Relaxed structures: Au4Ge

In Au4Ge, every Au atom was replaced by Cu, Pd or Ag. Each began in the structure of Au4Ge, and the atoms and the lattice relaxed within its symmetry.

Au4Ge (P4/nbm), unstable to distortion according to a learned potential, relaxed in PBEsol (VASP) (doubtful: two programs disagree under PBEsol):
{"group": "P4/nbm", "origin": 2, "cell": {"a": 5.543, "c": 5.905}, "sites": [["Au", "8m", 0.0766, 0.5766, 0.285], ["Ge", "2a", 0.25, 0.25, 0]]}

Au4Ge (P4/nbm), unstable to distortion according to a learned potential, relaxed in PBEsol+SOC (our DFT code):
{"group": "P4/nbm", "origin": 2, "cell": {"a": 5.516, "c": 5.924}, "sites": [["Au", "8m", 0.076, 0.576, 0.2858], ["Ge", "2a", 0.25, 0.25, 0]]}

Au4Ge (P4/nbm), unstable to distortion according to a learned potential, relaxed in r2SCAN+SOC (our DFT code):
{"group": "P4/nbm", "origin": 2, "cell": {"a": 5.563, "c": 5.975}, "sites": [["Au", "8m", 0.076, 0.576, 0.2843], ["Ge", "2a", 0.25, 0.25, 0]]}

Au4Ge (P4/nbm), unstable to distortion according to a learned potential, relaxed in HSE06 (our DFT code):
{"group": "P4/nbm", "origin": 2, "cell": {"a": 5.694, "c": 5.722}, "sites": [["Au", "8m", 0.0793, 0.5793, 0.2795], ["Ge", "2a", 0.25, 0.25, 0]]}

Au4Ge (P4/nbm), unstable to distortion according to a learned potential, relaxed in HSEsol (our DFT code):
{"group": "P4/nbm", "origin": 2, "cell": {"a": 5.639, "c": 5.63}, "sites": [["Au", "8m", 0.0796, 0.5796, 0.2794], ["Ge", "2a", 0.25, 0.25, 0]]}

Cu4Ge (P4/nbm), relaxed in PBEsol (VASP):
{"group": "P4/nbm", "origin": 2, "cell": {"a": 4.913, "c": 5.467}, "sites": [["Cu", "8m", 0.0785, 0.5785, 0.305], ["Ge", "2a", 0.25, 0.25, 0]]}

Cu4Ge (P4/nbm), relaxed in PBEsol+SOC (our DFT code) (doubtful: it relaxed to a cell whose proportions differ from the given one's by over 8%):
{"group": "P4/nbm", "origin": 2, "cell": {"a": 4.898, "c": 5.486}, "sites": [["Cu", "8m", 0.0781, 0.5781, 0.3056], ["Ge", "2a", 0.25, 0.25, 0]]}

Cu4Ge (P4/nbm), relaxed in r2SCAN+SOC (our DFT code):
{"group": "P4/nbm", "origin": 2, "cell": {"a": 5.051, "c": 5.235}, "sites": [["Cu", "8m", 0.0825, 0.5825, 0.2999], ["Ge", "2a", 0.25, 0.25, 0]]}

Cu4Ge (P4/nbm), relaxed in HSE06 (our DFT code):
{"group": "P4/nbm", "origin": 2, "cell": {"a": 5.133, "c": 5.248}, "sites": [["Cu", "8m", 0.083, 0.583, 0.2966], ["Ge", "2a", 0.25, 0.25, 0]]}

Cu4Ge (P4/nbm), relaxed in HSEsol (our DFT code):
{"group": "P4/nbm", "origin": 2, "cell": {"a": 5.048, "c": 5.202}, "sites": [["Cu", "8m", 0.0827, 0.5827, 0.2976], ["Ge", "2a", 0.25, 0.25, 0]]}

Pd4Ge (P4/nbm), relaxed in PBEsol (VASP):
{"group": "P4/nbm", "origin": 2, "cell": {"a": 5.639, "c": 4.813}, "sites": [["Ge", "2a", 0.25, 0.25, 0], ["Pd", "8m", 0.0837, 0.5837, 0.2647]]}

Pd4Ge (P4/nbm), relaxed in PBEsol+SOC (our DFT code):
{"group": "P4/nbm", "origin": 2, "cell": {"a": 5.637, "c": 4.814}, "sites": [["Ge", "2a", 0.25, 0.25, 0], ["Pd", "8m", 0.0836, 0.5836, 0.2644]]}

Pd4Ge (P4/nbm), relaxed in r2SCAN+SOC (our DFT code):
{"group": "P4/nbm", "origin": 2, "cell": {"a": 5.656, "c": 4.895}, "sites": [["Ge", "2a", 0.25, 0.25, 0], ["Pd", "8m", 0.0821, 0.5821, 0.2643]]}

Pd4Ge (P4/nbm), relaxed in HSE06 (our DFT code):
{"group": "P4/nbm", "origin": 2, "cell": {"a": 5.641, "c": 4.923}, "sites": [["Ge", "2a", 0.25, 0.25, 0], ["Pd", "8m", 0.0809, 0.5809, 0.2624]]}

Pd4Ge (P4/nbm), relaxed in HSEsol (our DFT code):
{"group": "P4/nbm", "origin": 2, "cell": {"a": 5.59, "c": 4.85}, "sites": [["Ge", "2a", 0.25, 0.25, 0], ["Pd", "8m", 0.0817, 0.5817, 0.263]]}

Ag4Ge (P4/nbm), unstable to distortion according to a learned potential, relaxed in PBEsol (VASP) (doubtful: two programs disagree under PBEsol):
{"group": "P4/nbm", "origin": 2, "cell": {"a": 6.326, "c": 4.382}, "sites": [["Ag", "8m", 0.0957, 0.5957, 0.2597], ["Ge", "2a", 0.25, 0.25, 0]]}

Ag4Ge (P4/nbm), unstable to distortion according to a learned potential, relaxed in PBEsol+SOC (our DFT code):
{"group": "P4/nbm", "origin": 2, "cell": {"a": 6.317, "c": 4.393}, "sites": [["Ag", "8m", 0.0956, 0.5956, 0.2596], ["Ge", "2a", 0.25, 0.25, 0]]}

Ag4Ge (P4/nbm), unstable to distortion according to a learned potential, relaxed in r2SCAN+SOC (our DFT code):
{"group": "P4/nbm", "origin": 2, "cell": {"a": 6.402, "c": 4.433}, "sites": [["Ag", "8m", 0.0957, 0.5957, 0.2601], ["Ge", "2a", 0.25, 0.25, 0]]}

Ag4Ge (P4/nbm), unstable to distortion according to a learned potential, relaxed in HSE06 (our DFT code):
{"group": "P4/nbm", "origin": 2, "cell": {"a": 6.425, "c": 4.479}, "sites": [["Ag", "8m", 0.0951, 0.5951, 0.2588], ["Ge", "2a", 0.25, 0.25, 0]]}

Ag4Ge (P4/nbm), unstable to distortion according to a learned potential, relaxed in HSEsol (our DFT code):
{"group": "P4/nbm", "origin": 2, "cell": {"a": 6.335, "c": 4.398}, "sites": [["Ag", "8m", 0.0952, 0.5952, 0.2588], ["Ge", "2a", 0.25, 0.25, 0]]}

Pd4Ge (P4/nbm), held on the lattice of Au4Ge, relaxed in r2SCAN (VASP):
{"group": "P4/nbm", "origin": 2, "cell": {"a": 5.596, "c": 5.96}, "sites": [["Ge", "2a", 0.25, 0.25, 0], ["Pd", "8m", 0.0591, 0.5591, 0.262]]}

Pd4Ge (P4/nbm), held on the lattice of Au4Ge, relaxed in PBEsol (VASP):
{"group": "P4/nbm", "origin": 2, "cell": {"a": 5.543, "c": 5.904}, "sites": [["Ge", "2a", 0.25, 0.25, 0], ["Pd", "8m", 0.0633, 0.5633, 0.2683]]}

Pd4Ge (P4/nbm), held on the lattice of Au4Ge, relaxed in PBEsol+SOC (our DFT code):
{"group": "P4/nbm", "origin": 2, "cell": {"a": 5.515, "c": 5.925}, "sites": [["Ge", "2a", 0.25, 0.25, 0], ["Pd", "8m", 0.0635, 0.5635, 0.2693]]}

Pd4Ge (P4/nbm), held on the lattice of Au4Ge, relaxed in r2SCAN+SOC (our DFT code):
{"group": "P4/nbm", "origin": 2, "cell": {"a": 5.563, "c": 5.975}, "sites": [["Ge", "2a", 0.25, 0.25, 0], ["Pd", "8m", 0.06, 0.56, 0.2637]]}

Pd4Ge (P4/nbm), held on the lattice of Au4Ge, relaxed in HSE06 (our DFT code):
{"group": "P4/nbm", "origin": 2, "cell": {"a": 5.695, "c": 5.719}, "sites": [["Ge", "2a", 0.25, 0.25, 0], ["Pd", "8m", 0.0625, 0.5625, 0.2544]]}

Pd4Ge (P4/nbm), held on the lattice of Au4Ge, relaxed in HSEsol (our DFT code):
{"group": "P4/nbm", "origin": 2, "cell": {"a": 5.639, "c": 5.63}, "sites": [["Ge", "2a", 0.25, 0.25, 0], ["Pd", "8m", 0.0642, 0.5642, 0.2573]]}
